Relaxed structures: Nb3VO8

A uniaxial stress strained Nb3VO8 along [100]. Positive strain is tensile. Indices refer to the conventional cell of the ordered crystal (Pmmm). On the tetragonal axes of the simpler crystal in which V and Nb aren't told apart, [100] is of the type <001>. The atoms and the rest of the lattice relaxed, so that the only stress is the imposed one.

Nb3VO8 (Pmmm), spin-polarized, unstable to distortion according to a learned potential, relaxed in PBEsol (VASP) (doubtful):
{"group": "Pmmm", "cell": {"a": 2.943, "b": 6.75, "c": 6.813}, "sites": [["Nb", "1a", 0, 0, 0], ["Nb", "1d", 0.5, 0, 0.5], ["Nb", "1g", 0, 0.5, 0.5], ["O", "2m", 0, 0.2983, 0], ["O", "2n", 0, 0.2054, 0.5], ["O", "2s", 0.5, 0, 0.2089], ["O", "2t", 0.5, 0.5, 0.2974], ["V", "1f", 0.5, 0.5, 0]]}

Nb3VO8 (Pmmm), -0.8% uniaxial strain along [100], spin-polarized, relaxed in r2SCAN (VASP):
{"group": "Pmmm", "cell": {"a": 2.988, "b": 6.758, "c": 6.827}, "sites": [["Nb", "1a", 0, 0, 0], ["Nb", "1d", 0.5, 0, 0.5], ["Nb", "1g", 0, 0.5, 0.5], ["O", "2m", 0, 0.2932, 0], ["O", "2n", 0, 0.2039, 0.5], ["O", "2s", 0.5, 0, 0.2089], ["O", "2t", 0.5, 0.5, 0.3052], ["V", "1f", 0.5, 0.5, 0]]}

Nb3VO8 (Pmmm), -0.8% uniaxial strain along [100], spin-polarized, relaxed in PBEsol (VASP) (doubtful):
{"group": "Pmmm", "cell": {"a": 2.919, "b": 6.766, "c": 6.832}, "sites": [["Nb", "1a", 0, 0, 0], ["Nb", "1d", 0.5, 0, 0.5], ["Nb", "1g", 0, 0.5, 0.5], ["O", "2m", 0, 0.2981, 0], ["O", "2n", 0, 0.2063, 0.5], ["O", "2s", 0.5, 0, 0.2099], ["O", "2t", 0.5, 0.5, 0.296], ["V", "1f", 0.5, 0.5, 0]]}

Nb3VO8 (Pmmm), -1.6% uniaxial strain along [100], spin-polarized, relaxed in r2SCAN (VASP):
{"group": "Pmmm", "cell": {"a": 2.964, "b": 6.774, "c": 6.846}, "sites": [["Nb", "1a", 0, 0, 0], ["Nb", "1d", 0.5, 0, 0.5], ["Nb", "1g", 0, 0.5, 0.5], ["O", "2m", 0, 0.2931, 0], ["O", "2n", 0, 0.205, 0.5], ["O", "2s", 0.5, 0, 0.2099], ["O", "2t", 0.5, 0.5, 0.304], ["V", "1f", 0.5, 0.5, 0]]}

Nb3VO8 (Pmmm), -1.6% uniaxial strain along [100], spin-polarized, relaxed in PBEsol (VASP) (doubtful):
{"group": "Pmmm", "cell": {"a": 2.896, "b": 6.783, "c": 6.849}, "sites": [["Nb", "1a", 0, 0, 0], ["Nb", "1d", 0.5, 0, 0.5], ["Nb", "1g", 0, 0.5, 0.5], ["O", "2m", 0, 0.298, 0], ["O", "2n", 0, 0.2073, 0.5], ["O", "2s", 0.5, 0, 0.2107], ["O", "2t", 0.5, 0.5, 0.2946], ["V", "1f", 0.5, 0.5, 0]]}

Nb3VO8 (Pmmm), -2.4% uniaxial strain along [100], spin-polarized, relaxed in r2SCAN (VASP):
{"group": "Pmmm", "cell": {"a": 2.94, "b": 6.789, "c": 6.867}, "sites": [["Nb", "1a", 0, 0, 0], ["Nb", "1d", 0.5, 0, 0.5], ["Nb", "1g", 0, 0.5, 0.5], ["O", "2m", 0, 0.293, 0], ["O", "2n", 0, 0.2061, 0.5], ["O", "2s", 0.5, 0, 0.2114], ["O", "2t", 0.5, 0.5, 0.303], ["V", "1f", 0.5, 0.5, 0]]}

Nb3VO8 (Pmmm), -2.4% uniaxial strain along [100], spin-polarized, relaxed in PBEsol (VASP) (doubtful):
{"group": "Pmmm", "cell": {"a": 2.872, "b": 6.8, "c": 6.866}, "sites": [["Nb", "1a", 0, 0, 0], ["Nb", "1d", 0.5, 0, 0.5], ["Nb", "1g", 0, 0.5, 0.5], ["O", "2m", 0, 0.2978, 0], ["O", "2n", 0, 0.2083, 0.5], ["O", "2s", 0.5, 0, 0.2115], ["O", "2t", 0.5, 0.5, 0.2933], ["V", "1f", 0.5, 0.5, 0]]}

Nb3VO8 (Pmmm), -2.4% uniaxial strain along [100], other dimensions held, spin-polarized, relaxed in r2SCAN (VASP):
{"group": "Pmmm", "cell": {"a": 2.94, "b": 6.742, "c": 6.808}, "sites": [["Nb", "1a", 0, 0, 0], ["Nb", "1d", 0.5, 0, 0.5], ["Nb", "1g", 0, 0.5, 0.5], ["O", "2m", 0, 0.2936, 0], ["O", "2n", 0, 0.2058, 0.5], ["O", "2s", 0.5, 0, 0.2105], ["O", "2t", 0.5, 0.5, 0.3018], ["V", "1f", 0.5, 0.5, 0]]}

Nb3VO8 (Pmmm), -2.4% uniaxial strain along [100], other dimensions held, spin-polarized, relaxed in PBEsol (VASP) (doubtful):
{"group": "Pmmm", "cell": {"a": 2.872, "b": 6.75, "c": 6.813}, "sites": [["Nb", "1a", 0, 0, 0], ["Nb", "1d", 0.5, 0, 0.5], ["Nb", "1g", 0, 0.5, 0.5], ["O", "2m", 0, 0.298, 0], ["O", "2n", 0, 0.2081, 0.5], ["O", "2s", 0.5, 0, 0.2112], ["O", "2t", 0.5, 0.5, 0.2924], ["V", "1f", 0.5, 0.5, 0]]}
